Relaxed structures: Sb2AsClBr2

Sheets with different numbers of (010) layers were taken from layered Sb2AsClBr2, stacked as in the bulk. Indices refer to the conventional cell of the ordered crystal (Pmn21). Each sheet stands free in vacuum, and its atoms and in-plane lattice relaxed.

A sheet of Sb2AsClBr2 (Pmn21), 1 layer, unstable to distortion according to a learned potential, relaxed in PBE+D3(BJ) (VASP) (doubtful: the cell's symmetry or starting geometry may have kept it from a lower structure):
12
Lattice="8.8054 0 0 0 4.1397 0 0 0 20.1386" pbc="T T F"
Cl 4.848 2.07 6.223
Sb 3.148 0 6.893
Br 1.338 2.07 7.536
Br 7.377 0 7.724
Sb 5.801 2.07 9.099
As 3.903 0 9.439
As 8.306 2.07 10.699
Sb 1.399 0 11.039
Br 2.974 2.07 12.415
Br 5.741 0 12.602
Sb 7.551 2.07 13.246
Cl 0.445 0 13.916

A sheet of Sb2AsClBr2 (Pmn21), 2 layers, relaxed in PBE+D3(BJ) (VASP) (doubtful: the cells may differ in a second way, such as a distortion that only some of them made, so their differences needn't come from the stated change):
24
Lattice="10.3933 0 0 0 3.9277 0 0 0 28.8882" pbc="T T F"
Cl 5.224 1.964 6.064
Sb 4.037 0 7.523
Br 10.227 0 7.76
Sb 7.393 1.964 8.516
Br 2.909 1.964 9.217
As 5.819 0 9.523
Sb 0.165 0 10.361
As 8.773 1.964 10.826
Br 6.516 0 12.842
Br 3.043 1.964 12.884
Cl 10.306 0 13.302
Sb 8.343 1.964 13.816
Sb 3.147 0 15.072
Cl 5.109 1.964 15.586
Br 8.239 0 16.004
Br 1.319 1.964 16.046
As 3.576 0 18.062
Sb 5.362 1.964 18.528
As 0.622 1.964 19.365
Br 8.105 0 19.671
Sb 2.196 0 20.373
Br 5.03 1.964 21.128
Sb 9.233 1.964 21.365
Cl 0.028 0 22.825
